InB3N2P2 (Pmm2)

InB3N2P2 was built from AlB3N2As2 (Pmm2; itself made from BN by substitution) by replacing Al by In, then replacing As by P.

We optimised the atoms and lattice with plane-wave r2SCAN+rVV10 in VASP, keeping the symmetry. We then ran RPA@r2SCAN (VASP) on the result. For comparison we relaxed it with rev-vdW-DF2 (VASP).

Computing times, on virtual CPUs of a shared AMD EPYC server
Method | k-points | One run
r2SCAN+rVV10 (VASP) | 12×6×7 | 5.5 min on 1 CPU
rev-vdW-DF2 (VASP) | 12×6×7 | 2.2 min on 1 CPU
LAK (VASP) | 12×6×7 | 5.7 min on 1 CPU
TM (VASP) | 12×6×7 | 4.9 min on 1 CPU
RPA@r2SCAN (VASP) | n/a | 43 min on 16 CPUs
One run is the wall time to compute the 8-atom cell from scratch, at fixed geometry with those k-points, plus any analysis of its bands, orbitals and charges, which differs between methods. The RPA's time for a cell covers about twenty starts of its program, on the primitive cell and several k-meshes, which count as one run.

A machine-learned potential finds that this structure, once disturbed, distorts and gains at least 7 meV per atom. The formation energy's elemental references include orthorhombic P. The RPA's numerical error is about 5 meV per atom in a crystal with a clear gap and 15 in one without, or at times three times that, so it doesn't resolve smaller differences.

Property | Method and value
Formation energy (eV/atom) | r2SCAN+rVV10 gives −0.035, rev-vdW-DF2 gives 0.036, RPA@r2SCAN gives 0.061
Volume per atom (Å³) | r2SCAN+rVV10 gives 14.12, rev-vdW-DF2 gives 14.11

It has no band gap in r2SCAN+rVV10. The tight-binding model GFN1-xTB has no result, as it relaxes the crystal to another structure.

The crystal is orthorhombic (Pmm2). Its primitive cell in POSCAR format:
InB3N2P2
1.0
3.0646 0 0
0 6.6923 0
0 0 5.5079
B N In P
3 2 1 2
Direct
0 0 0.0147
0.5 0.5 0.4776
0.5 0 0.5131
0 0.5 0.6034
0.5 0.5 0.2235
0 0.5 0.9804
0.5 0 0.8433
0 0 0.3439

In has 3 N at 2.03 to 2.08 Å.